Relaxed structures from a DFT study of interstitial Ar in ZnO (P63mc)

They can include metastable forms and reference structures, such as a clean host or a free molecule. Learned potentials proposed many of the starting structures, and made any amorphous part.

A periodic cell (ArO70Zn70), relaxed in r2SCAN:
141
Lattice="9.7064 5.604 -5.2116 3.2355 11.208 5.2116 11.3242 -2.802 5.2116" pbc="T T T"
O 11.306 4.658 -3.314
O 8.074 4.686 -3.239
O 9.654 7.493 -3.217
Zn 9.697 3.731 -2.665
Zn 11.268 6.51 -2.719
Zn 6.47 3.75 -2.612
Zn 8.039 6.55 -2.615
O 9.703 3.732 -0.677
O 12.859 3.675 -0.736
O 16.268 3.679 -0.724
O 11.232 6.491 -0.736
O 14.569 6.543 -0.687
O 12.938 9.445 -0.724
O 6.47 3.749 -0.628
O 8.031 6.561 -0.631
O 9.697 9.337 -0.608
O 1.62 1.002 -0.536
O 19.416 3.779 -0.545
O 11.264 12.127 -0.523
O 14.599 12.121 -0.544
Zn 14.56 4.469 -0.328
Zn 12.768 7.571 -0.328
Zn 16.355 7.572 -0.306
Zn 4.863 4.731 -0.065
Zn 12.914 1.838 -0.015
Zn 3.253 1.916 0.024
Zn 6.486 1.878 -0.028
Zn 9.724 1.875 -0.045
Zn 8.107 4.68 -0.043
Zn 11.314 4.659 -0.02
Zn 17.781 4.693 0.024
Zn 6.418 7.503 -0.003
Zn 9.67 7.458 -0.014
Zn 14.573 10.247 0.023
Zn 8.062 10.258 0.004
Zn 11.313 10.261 0.049
Zn 12.937 13.058 -0.031
Zn 14.56 6.538 1.318
O 14.558 4.571 1.653
O 12.856 7.52 1.655
O 16.266 7.522 1.675
O 9.743 1.909 1.93
O 4.883 4.684 1.909
O 8.145 4.68 1.932
O 4.873 -0.956 2.02
O 3.225 1.895 2.02
O 6.49 1.878 1.972
O 12.952 1.895 1.963
O 16.177 1.91 2.016
O 11.368 4.695 1.958
O 17.746 4.709 1.994
O 6.489 7.466 1.982
O 9.736 7.467 1.964
O 19.389 7.464 1.985
O 14.569 10.212 1.993
O 8.132 10.268 1.983
O 11.36 10.254 2.017
O 17.776 10.256 1.986
O 16.168 13.02 1.994
O 12.946 13.056 1.972
O 9.684 13.066 2.058
O 3.218 7.264 2.307
Zn 4.859 0.937 2.51
Zn 8.145 0.935 2.5
Zn 3.235 3.828 2.508
Zn 6.501 3.783 2.5
Zn 16.128 14.908 2.493
Zn 11.336 0.963 2.578
Zn 14.562 0.963 2.606
Zn 9.753 3.761 2.595
Zn 13.006 3.778 2.572
Zn 16.107 3.798 2.589
Zn 8.121 6.533 2.58
Zn 21.007 6.54 2.629
Zn 11.394 6.572 2.572
Zn 17.729 6.582 2.608
Zn 12.96 9.248 2.589
Zn 9.733 9.327 2.608
Zn 16.181 9.26 2.607
Zn 19.394 9.328 2.61
Zn 8.055 12.123 2.641
Zn 11.333 12.135 2.599
Zn 14.542 12.094 2.594
Zn 17.784 12.119 2.627
Zn 4.933 6.492 2.701
Zn 6.577 9.293 2.705
Ar 14.554 6.524 3.563
O 8.186 0.904 4.478
O 6.495 3.833 4.478
O 11.34 0.97 4.555
O 14.562 0.965 4.586
O 9.736 3.751 4.578
O 13.015 3.804 4.567
O 16.092 3.817 4.578
O 8.13 6.53 4.557
O 11.422 6.566 4.567
O 17.716 6.584 4.6
O 12.97 9.226 4.578
O 16.178 9.247 4.6
O 3.225 9.333 4.621
O 9.735 9.324 4.587
O 19.388 9.323 4.589
O 8.084 12.139 4.627
O 11.333 12.134 4.583
O 14.551 12.079 4.578
O 17.79 12.131 4.602
O 6.533 9.305 4.677
O 20.989 12.097 4.688
Zn 4.867 10.28 5.107
Zn 11.382 10.251 5.147
Zn 11.313 -0.874 5.239
Zn 9.736 1.882 5.228
Zn 12.941 1.923 5.173
Zn 8.118 4.684 5.228
Zn 11.363 4.691 5.198
Zn 6.519 7.429 5.239
Zn 9.756 7.441 5.174
Zn 14.56 10.212 5.208
Zn 8.14 10.264 5.236
Zn 17.77 10.254 5.214
Zn 22.632 13.079 5.181
Zn 20.974 10.241 5.299
Zn 19.396 13.071 5.26
Zn 14.549 4.598 5.564
Zn 12.875 7.499 5.562
Zn 16.248 7.512 5.578
O 14.568 6.543 5.92
O 11.353 10.291 7.121
O 12.883 1.862 7.151
O 11.301 4.657 7.186
O 9.672 7.425 7.152
O 14.565 10.291 7.192
O 17.811 10.313 7.193
O 12.754 7.56 7.517
O 16.354 7.572 7.545
Zn 9.787 9.294 7.72
Zn 12.839 3.675 7.934
Zn 11.221 6.48 7.934
Zn 14.547 6.529 7.869
Zn 12.944 9.43 7.912
Zn 16.191 9.452 7.915

A periodic cell (ArO70Zn70), relaxed in r2SCAN:
141
Lattice="9.7064 5.604 -5.2116 3.2355 11.208 5.2116 11.3242 -2.802 5.2116" pbc="T T T"
O 11.342 4.672 -3.19
O 9.718 7.533 -3.228
O 8.135 4.701 -3.136
Zn 6.45 3.751 -2.698
Zn 9.728 3.74 -2.55
Zn 8.09 6.596 -2.632
Zn 11.323 6.563 -2.629
O 6.432 3.725 -0.694
O 16.187 3.735 -0.688
O 8.055 6.566 -0.664
O 14.606 6.557 -0.718
O 12.953 9.342 -0.687
O 1.598 0.924 -0.583
O 9.699 3.727 -0.563
O 12.963 3.716 -0.627
O 11.333 6.552 -0.632
O 9.699 9.359 -0.645
O 11.499 12.044 -0.28
Zn 9.694 1.796 -0.114
Zn 12.94 1.812 -0.091
Zn 6.477 1.861 -0.08
Zn 8.024 4.691 -0.115
Zn 11.343 4.673 -0.08
Zn 14.604 4.71 -0.112
Zn 9.674 7.481 -0.085
Zn 13.008 7.485 -0.11
Zn 3.233 1.864 -0.012
Zn 4.851 4.669 -0.018
Zn 17.794 4.662 -0.036
Zn 6.445 7.462 0.026
Zn 16.201 7.475 -0.018
Zn 14.56 10.272 -0.035
Zn 8.059 10.156 0.105
Zn 11.341 10.159 0.09
Zn 13.051 13.114 0.098
O 9.699 1.759 1.863
O 12.932 1.767 1.884
O 6.496 1.877 1.913
O 7.991 4.708 1.864
O 11.337 4.662 1.925
O 14.645 4.726 1.864
O 17.799 4.698 1.944
O 9.631 7.488 1.886
O 13.04 7.503 1.865
O 14.592 10.256 1.946
O 4.867 -0.952 1.972
O 3.235 1.879 1.971
O 4.831 4.676 1.962
O 6.44 7.461 1.999
O 16.197 7.478 1.96
O 19.408 7.562 1.962
O 17.878 10.216 1.963
O 16.242 13.046 1.985
O 9.694 13.059 2.014
O 16.107 1.908 2.056
O 8.066 10.208 2.078
O 11.331 10.176 2.062
O 12.995 13.09 2.075
Zn 9.529 3.63 2.271
Zn 13.132 3.63 2.299
Zn 11.342 6.727 2.315
Zn 4.882 0.943 2.52
Zn 3.193 3.764 2.547
Zn 11.334 12.101 2.518
Zn 8.072 0.897 2.578
Zn 11.31 0.914 2.601
Zn 6.434 3.727 2.586
Zn 16.202 3.784 2.636
Zn 4.813 6.533 2.606
Zn 8.071 6.524 2.602
Zn 14.59 6.546 2.609
Zn 17.817 6.561 2.594
Zn 21.022 6.614 2.584
Zn 13.005 9.325 2.635
Zn 16.215 9.34 2.595
Zn 8.069 12.111 2.582
Zn 14.614 12.107 2.578
Zn 17.863 12.086 2.588
Zn 16.203 14.919 2.588
Zn 14.535 0.919 2.676
Zn 6.418 9.313 2.651
Zn 9.689 9.3 2.673
Zn 19.341 9.292 2.956
Zn 22.71 9.311 2.966
Zn 21.045 12.206 2.963
O 21.027 10.272 3.307
Zn 11.323 4.65 3.927
O 9.612 3.675 4.256
O 13.039 3.697 4.282
O 11.342 6.622 4.288
O 11.303 12.096 4.519
O 14.566 12.087 4.546
O 9.742 -1.833 4.583
O 8.1 0.929 4.555
O 14.522 0.943 4.641
O 11.322 0.992 4.577
O 6.48 3.736 4.561
O 16.154 3.746 4.604
O 4.906 6.547 4.586
O 8.141 6.497 4.578
O 14.54 6.515 4.586
O 17.766 6.505 4.572
O 3.249 9.344 4.604
O 6.462 9.319 4.626
O 9.699 9.285 4.639
O 12.948 9.297 4.602
O 16.143 9.323 4.574
O 8.072 12.124 4.583
O 17.815 12.104 4.569
O 19.238 9.226 4.91
O 21.04 12.338 4.931
Zn 11.335 -0.869 5.21
Zn 9.686 1.935 5.176
Zn 12.925 1.961 5.201
Zn 8.142 4.611 5.177
Zn 14.499 4.639 5.215
Zn 6.539 7.442 5.211
Zn 9.785 7.395 5.207
Zn 12.894 7.415 5.208
Zn 16.165 7.459 5.216
Zn 11.326 10.249 5.183
Zn 14.542 10.246 5.238
Zn 4.865 10.271 5.249
Zn 8.091 10.262 5.2
Zn 17.693 10.285 5.33
Zn 21.021 10.264 5.256
Zn 19.325 13.137 5.295
Zn 22.74 13.148 5.311
Ar 11.287 4.661 6.181
O 12.92 1.98 7.19
O 14.476 4.632 7.209
O 9.798 7.389 7.193
O 12.876 7.411 7.203
O 16.138 7.442 7.2
O 11.324 10.243 7.166
O 14.54 10.241 7.21
O 17.739 10.265 7.298
Zn 14.518 6.508 7.827
Zn 9.718 9.284 7.757
Zn 12.921 9.299 7.816
Zn 16.133 9.296 7.867

A periodic cell (ArO36Zn36), relaxed in HSE06:
73
Lattice="9.7064 0 0 4.8532 8.406 0 0 0 10.4233" pbc="T T T"
Ar 10.055 7.666 0.918
O 4.858 4.672 1.938
O 3.297 1.825 1.955
O 6.399 1.839 1.959
O 9.703 1.866 1.951
O 8.092 4.739 1.956
O 11.319 4.744 1.954
O 6.534 7.442 1.955
O 12.882 7.423 1.959
Zn 1.628 0.924 2.533
Zn 8.063 0.918 2.512
Zn 3.23 3.732 2.504
Zn 6.48 3.734 2.526
Zn 9.704 3.75 2.531
Zn 4.857 6.545 2.524
Zn 4.839 1.023 2.925
Zn 8.032 6.505 2.86
Zn 11.396 6.48 2.928
O 9.689 7.46 3.217
O 1.59 0.942 4.513
O 8.105 0.946 4.495
O 3.247 3.745 4.48
O 6.457 3.745 4.498
O 9.697 3.711 4.512
O 4.853 6.523 4.496
O 4.849 1.103 4.917
O 7.934 6.451 4.87
O 11.466 6.454 4.922
Zn 3.121 1.94 5.189
Zn 6.579 1.934 5.186
Zn 9.698 1.866 5.195
Zn 11.326 4.536 5.189
Zn 8.079 4.561 5.203
Zn 4.85 4.67 5.16
Zn 6.369 7.522 5.202
Zn 9.682 7.463 5.157
Zn 13.055 7.537 5.184
O 3.12 1.929 7.145
O 6.578 1.925 7.147
O 11.317 4.539 7.144
O 13.046 7.539 7.145
O 9.698 1.865 7.17
O 8.092 4.567 7.171
O 4.846 4.667 7.164
O 6.382 7.528 7.17
O 9.697 7.47 7.166
Zn 4.845 1.121 7.426
Zn 11.482 6.44 7.416
Zn 7.934 6.451 7.506
Zn 1.591 0.949 7.855
Zn 8.102 0.943 7.864
Zn 3.239 3.741 7.87
Zn 6.455 3.741 7.855
Zn 9.705 3.709 7.856
Zn 4.848 6.524 7.856
Zn 9.741 7.489 9.141
O 4.857 1.079 9.439
O 11.455 6.469 9.432
O 8.065 6.525 9.54
O 1.635 0.937 9.825
O 8.074 0.925 9.837
O 3.242 3.739 9.834
O 6.498 3.757 9.82
O 9.718 3.751 9.826
O 4.886 6.552 9.822
Zn 3.307 1.838 10.37
Zn 6.413 1.865 10.366
Zn 9.71 1.871 10.406
Zn 4.867 4.679 10.399
Zn 11.335 4.749 10.369
Zn 8.114 4.755 10.386
Zn 12.91 7.424 10.365
Zn 6.557 7.454 10.385

A periodic cell (ArO36Zn36, charge +2), relaxed in HSE06:
73
Lattice="9.7064 0 0 4.8532 8.406 0 0 0 10.4233" pbc="T T T"
Zn 9.724 7.46 -0.001
O 12.924 7.022 1.8
O 4.768 4.638 1.892
O 11.331 4.66 1.949
Ar 8.792 0.281 1.959
O 3.286 1.862 1.967
O 6.477 1.964 1.969
O 9.826 1.972 1.954
O 8.101 4.704 1.968
O 6.467 7.459 1.982
O 9.728 7.495 1.982
Zn 6.402 3.898 2.411
Zn 1.75 0.921 2.626
Zn 4.894 0.953 2.595
Zn 3.206 3.701 2.604
Zn 9.724 3.846 2.614
Zn 8.113 6.575 2.601
Zn 5.01 6.354 2.672
Zn 11.215 6.468 2.652
Zn 7.655 2.021 3.42
O 6.563 3.588 4.482
O 1.64 0.906 4.574
O 4.881 0.914 4.578
O 3.264 3.701 4.568
O 9.699 3.686 4.566
O 4.878 6.488 4.591
O 8.102 6.505 4.566
O 11.347 6.524 4.587
O 8.09 0.977 4.88
Zn 3.252 1.839 5.219
Zn 4.899 4.591 5.184
Zn 11.351 4.637 5.186
Zn 8.101 4.659 5.222
Zn 9.706 7.449 5.208
Zn 12.965 7.428 5.239
Zn 6.506 7.452 5.213
Zn 9.826 1.861 5.328
Zn 6.297 1.828 5.515
O 4.899 4.612 7.141
O 11.345 4.635 7.14
O 3.274 1.834 7.181
O 8.096 4.657 7.177
O 12.964 7.431 7.216
O 6.505 7.461 7.168
O 9.71 7.471 7.169
O 9.768 1.863 7.27
O 6.466 1.859 7.386
Zn 4.913 6.486 7.732
Zn 11.301 6.495 7.738
Zn 1.677 0.897 7.84
Zn 8.139 0.911 7.788
Zn 3.254 3.707 7.772
Zn 9.726 3.754 7.803
Zn 8.109 6.525 7.811
Zn 4.827 0.881 7.909
Zn 6.504 3.759 7.889
O 3.236 3.716 9.746
O 4.915 6.507 9.718
O 11.281 6.496 9.72
O 1.66 0.918 9.816
O 8.15 0.891 9.789
O 9.717 3.761 9.777
O 8.111 6.55 9.786
O 4.896 0.925 9.862
O 6.503 3.739 9.853
Zn 12.937 7.365 10.056
Zn 9.766 1.909 10.277
Zn 4.836 4.655 10.335
Zn 6.541 1.849 10.387
Zn 3.273 1.872 10.416
Zn 8.122 4.699 10.396
Zn 11.352 4.656 10.385
Zn 6.493 7.455 10.403

A periodic cell (ArO36Zn36, charge +1, net moment 1 μB), relaxed in HSE06:
73
Lattice="9.7064 0 0 4.8532 8.406 0 0 0 10.4233" pbc="T T T"
Zn 3.078 1.996 0.294
Zn 6.675 1.994 0.295
Zn 9.732 7.286 0.289
O 4.87 0.943 0.59
O 9.728 1.905 1.903
O 4.877 4.711 1.921
O 8.124 4.686 1.905
O 11.337 4.688 1.906
O 6.478 7.486 1.919
O 12.981 7.486 1.921
O 3.172 1.941 2.259
O 6.578 1.94 2.256
O 9.729 7.395 2.259
Zn 1.536 0.898 2.61
Zn 8.212 0.899 2.61
Zn 4.875 0.955 2.597
Zn 9.73 3.759 2.582
Zn 3.258 3.877 2.61
Zn 6.495 3.875 2.61
Zn 8.009 6.501 2.611
Zn 11.449 6.503 2.612
Zn 4.876 6.56 2.597
O 1.559 0.909 4.56
O 8.202 0.909 4.56
O 4.881 0.961 4.578
O 9.732 3.762 4.574
O 3.263 3.863 4.561
O 6.497 3.863 4.561
O 8.029 6.517 4.562
O 11.438 6.517 4.563
O 4.88 6.563 4.569
Zn 3.105 1.986 4.913
Zn 6.657 1.986 4.917
Zn 9.733 7.317 4.918
Zn 4.88 4.723 5.25
Zn 12.993 7.485 5.25
Zn 9.734 1.908 5.26
Zn 8.128 4.691 5.26
Zn 11.338 4.69 5.26
Zn 6.474 7.486 5.25
Zn 4.875 0.958 6.578
O 3.188 1.931 6.923
O 6.563 1.93 6.925
O 9.729 7.419 6.929
O 9.729 1.885 7.225
O 4.876 4.679 7.221
O 8.106 4.697 7.226
O 11.351 4.696 7.224
O 6.503 7.5 7.222
O 12.953 7.501 7.221
Zn 1.688 0.983 7.776
Zn 8.063 0.983 7.776
Zn 3.257 3.704 7.776
Zn 6.492 3.704 7.777
Zn 9.728 3.759 7.807
Zn 4.875 6.56 7.808
Zn 8.158 6.59 7.777
Zn 11.299 6.59 7.777
Ar 4.884 0.984 8.834
O 1.699 0.987 9.785
O 8.055 0.987 9.786
O 3.266 3.696 9.787
O 6.491 3.694 9.787
O 9.732 3.762 9.777
O 4.879 6.562 9.781
O 8.165 6.597 9.786
O 11.299 6.598 9.786
Zn 9.73 1.886 10.347
Zn 8.107 4.698 10.348
Zn 11.357 4.699 10.349
Zn 4.88 4.687 10.366
Zn 6.504 7.502 10.365
Zn 12.962 7.501 10.367

A periodic cell (ArO36Zn36, charge +2), relaxed in DD-RSH-CAM:
73
Lattice="9.7064 0 0 4.8532 8.406 0 0 0 10.4233" pbc="T T T"
Zn 3.259 1.872 0.006
Zn 6.517 1.856 0.016
O 12.918 6.9 1.762
Ar 8.693 0.057 1.915
O 4.822 4.629 1.911
O 11.39 4.709 1.941
O 3.266 1.858 1.984
O 6.537 1.922 2.022
O 9.699 1.955 2.028
O 8.101 4.689 1.988
O 6.463 7.471 1.997
O 9.727 7.5 1.976
Zn 6.412 3.817 2.502
Zn 9.792 3.883 2.545
Zn 1.688 0.95 2.638
Zn 4.908 0.966 2.61
Zn 3.237 3.703 2.605
Zn 8.111 6.576 2.595
Zn 5.111 6.307 2.733
Zn 11.162 6.479 2.712
Zn 8.04 2.059 3.241
O 6.549 3.638 4.501
O 9.684 3.671 4.522
O 1.645 0.916 4.593
O 4.865 0.918 4.583
O 3.259 3.712 4.571
O 4.878 6.497 4.622
O 8.101 6.512 4.564
O 11.339 6.53 4.625
O 8.119 0.98 4.791
Zn 3.261 1.848 5.233
Zn 4.894 4.588 5.215
Zn 11.339 4.622 5.194
Zn 8.104 4.661 5.219
Zn 6.518 7.467 5.231
Zn 9.684 7.473 5.226
Zn 9.83 1.858 5.349
Zn 12.967 7.458 5.256
Zn 6.385 1.831 5.357
O 11.327 4.625 7.146
O 3.251 1.843 7.2
O 4.885 4.616 7.164
O 8.095 4.658 7.184
O 12.955 7.445 7.249
O 6.5 7.473 7.186
O 9.683 7.479 7.18
O 6.456 1.861 7.273
O 9.754 1.872 7.279
Zn 4.921 6.483 7.727
Zn 11.268 6.491 7.702
Zn 8.105 0.956 7.769
Zn 3.244 3.71 7.791
Zn 9.711 3.754 7.837
Zn 8.096 6.523 7.829
Zn 1.659 0.91 7.867
Zn 4.844 0.914 7.877
Zn 6.497 3.727 7.863
O 4.909 6.509 9.719
O 11.262 6.503 9.688
O 1.627 0.934 9.849
O 4.886 0.94 9.847
O 8.116 0.911 9.769
O 3.241 3.726 9.767
O 6.499 3.725 9.832
O 9.713 3.762 9.815
O 8.095 6.548 9.807
Zn 12.928 7.383 9.862
Zn 9.722 1.907 10.334
Zn 4.853 4.654 10.351
Zn 8.097 4.692 10.414
Zn 11.356 4.675 10.37
Zn 6.483 7.465 10.411
Zn 9.716 7.473 10.408

A periodic cell (ArO36Zn36), relaxed in DD-RSH-CAM:
73
Lattice="9.7064 0 0 4.8532 8.406 0 0 0 10.4233" pbc="T T T"
Ar 10.057 7.67 0.929
O 4.856 4.672 1.946
O 3.295 1.827 1.961
O 6.405 1.84 1.966
O 9.704 1.867 1.954
O 8.095 4.739 1.962
O 11.319 4.742 1.961
O 6.534 7.444 1.962
O 12.885 7.428 1.967
Zn 1.63 0.926 2.536
Zn 8.067 0.921 2.522
Zn 3.231 3.733 2.509
Zn 6.48 3.737 2.527
Zn 9.706 3.752 2.536
Zn 4.859 6.545 2.526
Zn 4.84 1.014 2.911
Zn 8.037 6.508 2.859
Zn 11.388 6.487 2.914
O 9.69 7.462 3.204
O 1.594 0.942 4.519
O 8.105 0.946 4.506
O 3.245 3.744 4.486
O 6.458 3.744 4.502
O 9.7 3.714 4.519
O 4.852 6.526 4.501
O 4.85 1.092 4.907
O 7.939 6.454 4.871
O 11.458 6.459 4.911
Zn 9.684 7.462 5.143
Zn 3.131 1.937 5.194
Zn 6.57 1.932 5.192
Zn 9.701 1.867 5.189
Zn 11.33 4.547 5.194
Zn 8.077 4.566 5.205
Zn 4.85 4.67 5.163
Zn 6.373 7.517 5.205
Zn 13.047 7.53 5.191
O 3.128 1.926 7.148
O 6.571 1.924 7.149
O 11.319 4.548 7.148
O 13.041 7.533 7.148
O 9.701 1.866 7.17
O 8.089 4.574 7.17
O 4.849 4.669 7.172
O 6.387 7.522 7.17
O 9.698 7.469 7.173
Zn 4.847 1.11 7.429
Zn 11.473 6.447 7.422
Zn 7.945 6.457 7.509
Zn 1.593 0.947 7.841
Zn 8.104 0.944 7.847
Zn 6.46 3.738 7.849
Zn 9.705 3.71 7.842
Zn 3.239 3.739 7.858
Zn 4.849 6.529 7.85
Zn 9.735 7.487 9.145
O 4.855 1.075 9.438
O 11.449 6.469 9.434
O 8.061 6.523 9.542
O 1.634 0.937 9.815
O 8.075 0.927 9.824
O 3.243 3.74 9.824
O 6.493 3.755 9.816
O 9.716 3.751 9.815
O 4.88 6.549 9.817
Zn 3.3 1.841 10.367
Zn 6.417 1.862 10.365
Zn 9.71 1.871 10.409
Zn 4.866 4.678 10.406
Zn 8.11 4.745 10.384
Zn 11.334 4.741 10.367
Zn 12.91 7.429 10.364
Zn 6.546 7.455 10.384

A periodic cell (ArO36Zn36, charge +1, net moment 1 μB), relaxed in DD-RSH-CAM:
73
Lattice="9.7064 0 0 4.8532 8.406 0 0 0 10.4233" pbc="T T T"
Zn 3.072 1.997 0.289
Zn 6.682 1.997 0.29
Zn 9.731 7.279 0.283
O 4.87 0.939 0.537
O 9.729 1.902 1.905
O 4.876 4.71 1.926
O 8.121 4.689 1.905
O 11.338 4.689 1.907
O 6.48 7.487 1.925
O 12.98 7.486 1.926
O 3.183 1.936 2.246
O 6.571 1.936 2.244
O 9.73 7.407 2.245
Zn 1.548 0.905 2.609
Zn 8.204 0.905 2.609
Zn 4.877 0.957 2.64
Zn 9.729 3.759 2.574
Zn 3.257 3.866 2.609
Zn 6.495 3.865 2.609
Zn 8.021 6.508 2.61
Zn 11.438 6.508 2.61
Zn 4.877 6.561 2.59
O 1.562 0.91 4.56
O 8.196 0.911 4.559
O 4.88 0.961 4.617
O 9.732 3.762 4.568
O 3.263 3.857 4.56
O 6.496 3.857 4.559
O 8.032 6.519 4.561
O 11.431 6.518 4.561
O 4.878 6.562 4.567
Zn 3.106 1.983 4.937
Zn 6.652 1.984 4.94
Zn 9.732 7.32 4.941
Zn 4.88 4.723 5.244
Zn 6.472 7.483 5.244
Zn 12.993 7.484 5.243
Zn 9.733 1.907 5.252
Zn 8.126 4.69 5.252
Zn 11.339 4.689 5.252
Zn 4.876 0.959 6.593
O 3.182 1.934 6.93
O 6.571 1.935 6.931
O 9.729 7.415 6.936
O 9.731 1.887 7.219
O 4.877 4.679 7.217
O 8.108 4.698 7.219
O 11.352 4.697 7.218
O 6.503 7.5 7.217
O 12.954 7.502 7.216
Zn 1.683 0.981 7.773
Zn 8.07 0.982 7.773
Zn 3.257 3.709 7.773
Zn 6.496 3.71 7.773
Zn 9.729 3.76 7.803
Zn 4.875 6.56 7.808
Zn 8.154 6.588 7.774
Zn 11.304 6.587 7.774
Ar 4.887 0.998 8.846
O 1.694 0.985 9.788
O 8.06 0.986 9.788
O 3.263 3.699 9.79
O 6.492 3.697 9.79
O 9.732 3.76 9.776
O 4.878 6.561 9.782
O 8.162 6.592 9.788
O 11.3 6.592 9.788
Zn 9.731 1.885 10.348
Zn 8.106 4.697 10.348
Zn 11.357 4.697 10.349
Zn 4.878 4.685 10.372
Zn 6.504 7.501 10.371
Zn 12.96 7.501 10.371

A periodic cell (ArO36Zn36), relaxed in HSE06:
73
Lattice="9.7064 0 0 4.8532 8.406 0 0 0 10.4233" pbc="T T T"
Zn 3.153 1.904 0.312
Zn 6.555 1.903 0.312
Zn 9.708 7.409 0.259
O 4.854 0.918 0.609
O 9.704 1.882 1.873
O 4.851 4.688 1.893
O 8.101 4.659 1.891
O 11.309 4.659 1.893
O 6.447 7.449 1.906
O 12.959 7.45 1.907
O 3.087 1.941 2.303
O 6.613 1.943 2.304
O 9.702 7.289 2.27
Zn 4.85 0.905 2.549
Zn 1.497 0.868 2.585
Zn 8.203 0.869 2.584
Zn 9.704 3.731 2.558
Zn 3.231 3.855 2.583
Zn 6.471 3.857 2.582
Zn 4.85 6.527 2.589
Zn 7.991 6.471 2.599
Zn 11.414 6.472 2.599
O 1.512 0.867 4.543
O 8.197 0.868 4.542
O 3.24 3.859 4.544
O 6.468 3.862 4.542
O 4.855 0.934 4.559
O 9.707 3.735 4.56
O 4.853 6.532 4.564
O 7.999 6.496 4.566
O 11.414 6.496 4.566
Zn 3.072 1.959 4.824
Zn 6.637 1.961 4.819
Zn 9.706 7.304 4.903
Zn 4.854 4.691 5.25
Zn 8.101 4.665 5.246
Zn 11.314 4.665 5.245
Zn 6.445 7.459 5.245
Zn 12.968 7.46 5.245
Zn 9.707 1.88 5.256
Zn 4.853 0.965 6.531
O 3.107 1.939 6.833
O 6.597 1.941 6.831
O 9.704 7.437 6.934
O 9.705 1.872 7.221
O 4.851 4.647 7.223
O 8.091 4.701 7.212
O 11.318 4.701 7.21
O 6.474 7.483 7.217
O 12.933 7.484 7.216
Zn 1.675 0.975 7.766
Zn 8.027 0.976 7.766
Zn 3.208 3.679 7.763
Zn 6.494 3.68 7.762
Zn 9.705 3.749 7.797
Zn 4.85 6.535 7.804
Zn 8.145 6.596 7.784
Zn 11.262 6.596 7.785
Ar 4.856 1.32 8.73
O 1.686 0.97 9.773
O 8.022 0.971 9.773
O 3.228 3.664 9.779
O 6.483 3.663 9.778
O 9.709 3.745 9.76
O 4.855 6.538 9.772
O 8.148 6.583 9.777
O 11.268 6.583 9.778
Zn 9.708 1.866 10.32
Zn 4.856 4.645 10.332
Zn 8.085 4.683 10.34
Zn 11.332 4.683 10.342
Zn 6.487 7.484 10.348
Zn 12.93 7.484 10.349

A periodic cell (ArO36Zn36), relaxed in DD-RSH-CAM:
73
Lattice="9.7064 0 0 4.8532 8.406 0 0 0 10.4233" pbc="T T T"
Zn 3.158 1.901 0.304
Zn 6.55 1.901 0.304
Zn 9.708 7.41 0.254
O 4.854 0.916 0.591
O 9.704 1.878 1.881
O 4.851 4.686 1.901
O 8.098 4.66 1.897
O 11.311 4.661 1.899
O 6.449 7.451 1.912
O 12.957 7.451 1.913
O 3.093 1.938 2.298
O 6.607 1.939 2.298
O 9.702 7.296 2.268
Zn 4.85 0.907 2.533
Zn 1.504 0.873 2.589
Zn 8.197 0.873 2.588
Zn 9.704 3.732 2.557
Zn 3.229 3.847 2.587
Zn 6.473 3.849 2.585
Zn 4.85 6.528 2.582
Zn 7.997 6.473 2.601
Zn 11.408 6.474 2.601
O 1.516 0.873 4.544
O 8.194 0.874 4.542
O 3.239 3.856 4.544
O 6.471 3.857 4.543
O 4.855 0.935 4.565
O 9.707 3.736 4.564
O 4.853 6.535 4.563
O 8.003 6.497 4.566
O 11.411 6.496 4.566
Zn 3.081 1.956 4.828
Zn 6.629 1.957 4.825
Zn 9.707 7.312 4.901
Zn 4.855 4.693 5.239
Zn 8.099 4.668 5.243
Zn 11.317 4.668 5.242
Zn 6.446 7.461 5.237
Zn 12.968 7.462 5.236
Zn 9.708 1.879 5.251
Zn 4.852 0.959 6.537
O 3.11 1.934 6.835
O 6.592 1.935 6.834
O 9.703 7.436 6.933
O 9.705 1.872 7.219
O 4.851 4.646 7.217
O 8.092 4.696 7.212
O 11.317 4.696 7.21
O 6.474 7.481 7.213
O 12.933 7.481 7.212
Zn 1.67 0.97 7.762
Zn 8.032 0.971 7.762
Zn 3.21 3.682 7.759
Zn 6.492 3.682 7.759
Zn 9.704 3.746 7.8
Zn 4.849 6.533 7.804
Zn 8.141 6.591 7.78
Zn 11.265 6.59 7.781
Ar 4.855 1.345 8.744
O 1.683 0.97 9.777
O 8.026 0.971 9.776
O 3.229 3.669 9.782
O 6.481 3.668 9.782
O 9.709 3.746 9.762
O 4.855 6.54 9.772
O 8.146 6.581 9.779
O 11.271 6.581 9.78
Zn 9.708 1.869 10.327
Zn 4.855 4.649 10.34
Zn 8.086 4.681 10.344
Zn 11.331 4.682 10.346
Zn 6.487 7.484 10.353
Zn 12.929 7.485 10.353
